Relaxed structures: HfZrTi2Si4

Biaxial strain was applied to HfZrTi2Si4 in the (001) plane. Positive strain is tensile. Indices refer to the conventional cell of the ordered crystal (Pm). The atoms and the rest of the lattice relaxed, so that the only stress is the imposed one.

HfZrTi2Si4 (Pm), +1.2% biaxial strain in the (001) plane, relaxed in PBEsol (VASP):
{"group": "Pm", "cell": {"a": 5.18, "b": 3.734, "c": 6.641, "beta": 91.19}, "sites": [["Hf", "1a", 0.8698, 0, 0.8239], ["Si", "1a", 0.149, 0, 0.4653], ["Si", "1a", 0.3634, 0, 0.9484], ["Si", "1b", 0.6369, 0.5, 0.0493], ["Si", "1b", 0.8505, 0.5, 0.5369], ["Ti", "1a", 0.6262, 0, 0.3252], ["Ti", "1b", 0.3741, 0.5, 0.6752], ["Zr", "1b", 0.13, 0.5, 0.1758]]}

HfZrTi2Si4 (Pm), +2.4% biaxial strain in the (001) plane, relaxed in PBEsol (VASP):
{"group": "Pm", "cell": {"a": 5.242, "b": 3.778, "c": 6.577, "beta": 91.23}, "sites": [["Hf", "1a", 0.8693, 0, 0.8254], ["Si", "1a", 0.1483, 0, 0.4652], ["Si", "1a", 0.364, 0, 0.9479], ["Si", "1b", 0.6361, 0.5, 0.0497], ["Si", "1b", 0.8513, 0.5, 0.5371], ["Ti", "1a", 0.6264, 0, 0.3266], ["Ti", "1b", 0.3742, 0.5, 0.6738], ["Zr", "1b", 0.1304, 0.5, 0.1743]]}

HfZrTi2Si4 (Pm), +3.6% biaxial strain in the (001) plane, relaxed in PBEsol (VASP):
{"group": "Pm", "cell": {"a": 5.303, "b": 3.822, "c": 6.513, "beta": 91.27}, "sites": [["Hf", "1a", 0.8687, 0, 0.8269], ["Si", "1a", 0.1478, 0, 0.4651], ["Si", "1a", 0.3646, 0, 0.9474], ["Si", "1b", 0.6354, 0.5, 0.0501], ["Si", "1b", 0.852, 0.5, 0.5374], ["Ti", "1a", 0.6266, 0, 0.328], ["Ti", "1b", 0.3741, 0.5, 0.6723], ["Zr", "1b", 0.1308, 0.5, 0.1728]]}

HfZrTi2Si4 (Pm), +3.6% biaxial strain in the (001) plane, other dimensions held, relaxed in PBEsol (VASP):
{"group": "Pm", "cell": {"a": 5.303, "b": 3.822, "c": 6.707, "beta": 91.18}, "sites": [["Hf", "1a", 0.8694, 0, 0.8244], ["Si", "1a", 0.1489, 0, 0.465], ["Si", "1a", 0.3635, 0, 0.9484], ["Si", "1b", 0.6368, 0.5, 0.049], ["Si", "1b", 0.8507, 0.5, 0.5375], ["Ti", "1a", 0.6274, 0, 0.3253], ["Ti", "1b", 0.3731, 0.5, 0.6751], ["Zr", "1b", 0.1303, 0.5, 0.1752]]}
